Relaxed structures: Sc2MnGe2

In Sc2MnGe2, one Mn atom in 6 was replaced by Cu or Mo. All runs used one cell of 30 atoms, in which the atoms and the lattice relaxed.

Sc2MnGe2 (P4/mbm), spin-polarized, not the ground state, relaxed in PBEsol:
{"group": "P4/mbm", "cell": {"a": 6.502, "c": 4.023}, "sites": [["Ge", "4h", 0.1398, 0.3602, 0.5], ["Mn", "2b", 0, 0, 0.5], ["Sc", "4g", 0.1704, 0.6704, 0]]}

Sc2MnGe2 (P4/mbm), spin-polarized, not the ground state, relaxed in r2SCAN+rVV10:
{"group": "P4/mbm", "cell": {"a": 6.711, "c": 4.014}, "sites": [["Ge", "4h", 0.135, 0.365, 0.5], ["Mn", "2b", 0, 0, 0.5], ["Sc", "4g", 0.1709, 0.6709, 0]]}

Sc2MnGe2 (P4/mbm), spin-polarized, not the ground state, relaxed in HISS:
{"group": "P4/mbm", "cell": {"a": 6.817, "c": 4.022}, "sites": [["Ge", "4h", 0.128, 0.372, 0.5], ["Mn", "2b", 0, 0, 0.5], ["Sc", "4g", 0.175, 0.675, 0]]}

Sc2MnGe2 (P4/mbm), spin-polarized, not the ground state, relaxed in HSE06:
{"group": "P4/mbm", "cell": {"a": 6.813, "c": 4.03}, "sites": [["Ge", "4h", 0.1296, 0.3704, 0.5], ["Mn", "2b", 0, 0, 0.5], ["Sc", "4g", 0.1743, 0.6743, 0]]}

Cu substituting for Mn in Sc2MnGe2 (P4/mbm), 1 in 6, spin-polarized, not the ground state, relaxed in r2SCAN:
{"group": "P4/m", "cell": {"a": 6.7, "c": 12.116}, "sites": [["Cu", "1a", 0, 0, 0], ["Ge", "4j", 0.1347, 0.3679, 0], ["Ge", "8l", 0.1352, 0.3653, 0.333], ["Mn", "1c", 0.5, 0.5, 0], ["Mn", "2g", 0, 0, 0.3373], ["Mn", "2h", 0.5, 0.5, 0.3325], ["Sc", "4k", 0.1716, 0.6704, 0.5], ["Sc", "8l", 0.1694, 0.675, 0.1661]]}

Cu substituting for Mn in Sc2MnGe2 (P4/mbm), 1 in 6, spin-polarized, not the ground state, relaxed in PBEsol:
{"group": "P4/m", "cell": {"a": 6.493, "c": 12.12}, "sites": [["Cu", "1a", 0, 0, 0], ["Ge", "4j", 0.14, 0.365, 0], ["Ge", "8l", 0.14, 0.3602, 0.3337], ["Mn", "1c", 0.5, 0.5, 0], ["Mn", "2g", 0, 0, 0.3367], ["Mn", "2h", 0.5, 0.5, 0.3331], ["Sc", "4k", 0.1709, 0.6703, 0.5], ["Sc", "8l", 0.1699, 0.6713, 0.1678]]}

Cu substituting for Mn in Sc2MnGe2 (P4/mbm), 1 in 6, spin-polarized, not the ground state, relaxed in r2SCAN+rVV10:
{"group": "P4/m", "cell": {"a": 6.675, "c": 12.084}, "sites": [["Cu", "1a", 0, 0, 0], ["Ge", "4j", 0.1349, 0.3676, 0], ["Ge", "8l", 0.1354, 0.3651, 0.333], ["Mn", "1c", 0.5, 0.5, 0], ["Mn", "2g", 0, 0, 0.3374], ["Mn", "2h", 0.5, 0.5, 0.3326], ["Sc", "4k", 0.1714, 0.6704, 0.5], ["Sc", "8l", 0.1694, 0.6748, 0.1661]]}

Cu substituting for Mn in Sc2MnGe2 (P4/mbm), 1 in 6, spin-polarized, not the ground state, relaxed in HISS:
{"group": "P4/m", "cell": {"a": 6.787, "c": 12.063}, "sites": [["Cu", "1a", 0, 0, 0], ["Ge", "4j", 0.1261, 0.3685, 0], ["Ge", "8l", 0.1281, 0.3714, 0.3325], ["Mn", "1c", 0.5, 0.5, 0], ["Mn", "2g", 0, 0, 0.3355], ["Mn", "2h", 0.5, 0.5, 0.3308], ["Sc", "4k", 0.1759, 0.6742, 0.5], ["Sc", "8l", 0.1728, 0.6779, 0.1643]]}

Cu substituting for Mn in Sc2MnGe2 (P4/mbm), 1 in 6, spin-polarized, not the ground state, relaxed in HSE06:
{"group": "P4/m", "cell": {"a": 6.787, "c": 12.087}, "sites": [["Cu", "1a", 0, 0, 0], ["Ge", "4j", 0.1287, 0.3686, 0], ["Ge", "8l", 0.1297, 0.3703, 0.3324], ["Mn", "1c", 0.5, 0.5, 0], ["Mn", "2g", 0, 0, 0.3359], ["Mn", "2h", 0.5, 0.5, 0.3312], ["Sc", "4k", 0.1754, 0.6733, 0.5], ["Sc", "8l", 0.1724, 0.677, 0.1644]]}

Mo substituting for Mn in Sc2MnGe2 (P4/mbm), 1 in 6, spin-polarized, not the ground state, relaxed in r2SCAN:
{"group": "P4/m", "cell": {"a": 6.749, "c": 11.985}, "sites": [["Ge", "4j", 0.1357, 0.3676, 0], ["Ge", "8l", 0.1345, 0.3669, 0.3325], ["Mn", "1c", 0.5, 0.5, 0], ["Mn", "2g", 0, 0, 0.3276], ["Mn", "2h", 0.5, 0.5, 0.336], ["Mo", "1a", 0, 0, 0], ["Sc", "4k", 0.1703, 0.6729, 0.5], ["Sc", "8l", 0.1674, 0.6771, 0.1643]]}

Mo substituting for Mn in Sc2MnGe2 (P4/mbm), 1 in 6, spin-polarized, not the ground state, relaxed in PBEsol:
{"group": "P4/m", "cell": {"a": 6.571, "c": 11.912}, "sites": [["Ge", "4j", 0.142, 0.3688, 0], ["Ge", "8l", 0.1393, 0.3616, 0.3328], ["Mn", "1c", 0.5, 0.5, 0], ["Mn", "2g", 0, 0, 0.3232], ["Mn", "2h", 0.5, 0.5, 0.3409], ["Mo", "1a", 0, 0, 0], ["Sc", "4k", 0.1686, 0.6714, 0.5], ["Sc", "8l", 0.1672, 0.6751, 0.1649]]}

Mo substituting for Mn in Sc2MnGe2 (P4/mbm), 1 in 6, spin-polarized, not the ground state, relaxed in r2SCAN+rVV10:
{"group": "P4/m", "cell": {"a": 6.728, "c": 11.945}, "sites": [["Ge", "4j", 0.136, 0.3678, 0], ["Ge", "8l", 0.1347, 0.3668, 0.3325], ["Mn", "1c", 0.5, 0.5, 0], ["Mn", "2g", 0, 0, 0.3273], ["Mn", "2h", 0.5, 0.5, 0.3358], ["Mo", "1a", 0, 0, 0], ["Sc", "4k", 0.1701, 0.6728, 0.5], ["Sc", "8l", 0.1676, 0.6767, 0.1643]]}

Mo substituting for Mn in Sc2MnGe2 (P4/mbm), 1 in 6, spin-polarized, not the ground state, relaxed in HSE06:
{"group": "P4/m", "cell": {"a": 6.812, "c": 12.004}, "sites": [["Ge", "4j", 0.1261, 0.3663, 0], ["Ge", "8l", 0.1296, 0.3713, 0.3322], ["Mn", "1c", 0.5, 0.5, 0], ["Mn", "2g", 0, 0, 0.3264], ["Mn", "2h", 0.5, 0.5, 0.3348], ["Mo", "1a", 0, 0, 0], ["Sc", "4k", 0.1736, 0.6755, 0.5], ["Sc", "8l", 0.1706, 0.6789, 0.1634]]}
